Magnetic moments of LiLuCrO4 (P4/nmm)

The starting structure is that of NaSmTiO4 (P4/nmm), with Ti replaced by Cr, Na replaced by Li, and Sm replaced by Lu.

VASP relaxed the atoms and the lattice in PBE+U, with PBE PAW potentials (Li_sv, O, Cr_pv, Lu_3), a 520 eV cutoff, Gaussian smearing of 0.05 eV, U = 3.7 eV on Cr d and 6×6×2 k-points along the computed cell's own vectors. r2SCAN was run once at that geometry, with no U, from the same starting spins. Its potential for Cr has the 3p shell in the core. The spins are collinear and spin–orbit coupling is left out, so no moment has an orbital part. An atom's moment is the part within a sphere round it, so the atoms' moments needn't add up to the cell's. In a test, such moments on V to Ni lay typically 0.2 to 0.4 μB from measured ordered moments. In a test, a search of spin orders like the one below ended with antiparallel spins for three in four known antiferromagnets, and with parallel ones for seven in eight ferromagnets.

Computing times, on virtual CPUs of a shared Intel Xeon server
Method | k-points | Work | Runs | Total CPU time
PBE+U (VASP) | 6×6×2 | 1 cell of 14 atoms, relaxed | 11 | 3.1 h
r2SCAN (VASP) | 6×6×2 | 1 cell of 14 atoms, fixed geometry | 1 | 12 min
A total includes any relaxation, mostly from another method's geometry, and further runs for band edges, spin states, other properties or references, whose cells and meshes can differ.

A machine-learned potential finds that the relaxed structure, once disturbed, distorts and gains about 90 meV per atom or more. With the Lu_3 pseudopotential, Lu's bonds to O and F come out up to about 1% shorter than in all-electron runs with the same functional, and volumes up to 4% smaller. In a metal, r2SCAN tends to overstate moments. The PBE+U formation energy is against the pure elements, each relaxed by the same method but with no U on Cr. It includes the fitted corrections of Wang et al. (2021) that the Materials Project uses: −0.687 eV for each O and −1.999 eV for each Cr. In a test on known compounds, such values lay typically 0.05 eV per atom from measured enthalpies, and over 0.18 in one case of ten. It doesn't show whether the crystal is stable against other compounds.

Net spin moment of the 14-atom cell: PBE+U gives 4.00 μB, r2SCAN gives 4.00 μB
Formation energy: PBE+U gives −2.682 eV/atom
Volume: PBE+U gives 11.32 Å³ per atom

In PBE+U the state given has parallel spins, and no gap or one of under 0.1 eV. Its spins started with sizes of 4 μB on Cr. The crystal was first relaxed from a start with parallel spins, and two other patterns of signs were then tried at that geometry. The first state is the one given. The nearest other had antiparallel spins that cancel, and lay within 1 meV per atom of Cr of it, above or below. So small a difference leaves the true order open. The relaxation kept the symmetry of the atoms and their starting spins. Any distortions of under 0.02 Å were then averaged out.

The crystal is tetragonal (P4/nmm). Its 14-atom cell in extended XYZ format, in Å:
14
Lattice="3.5753 0 0 0 3.5753 0 0 0 12.4007" pbc="T T T"
Li 1.788 0 7.027
Li 0 1.788 5.374
O 0 1.788 11.576
O 1.788 0 0.825
O 0 1.788 7.24
O 1.788 0 5.161
O 0 0 2.807
O 1.788 1.788 2.807
O 0 0 9.593
O 1.788 1.788 9.593
Cr 1.788 0 3.4
Cr 0 1.788 9.001
Lu 0 1.788 1.325
Lu 1.788 0 11.075

Spin moments in μB, in the same order of atoms:
PBE+U: 0.00 0.00 −0.03 −0.03 −0.13 −0.13 −0.08 −0.08 −0.08 −0.08 2.26 2.26 0.02 0.02
r2SCAN: 0.00 0.00 −0.02 −0.02 −0.06 −0.06 −0.04 −0.04 −0.04 −0.04 2.06 2.06 0.03 0.03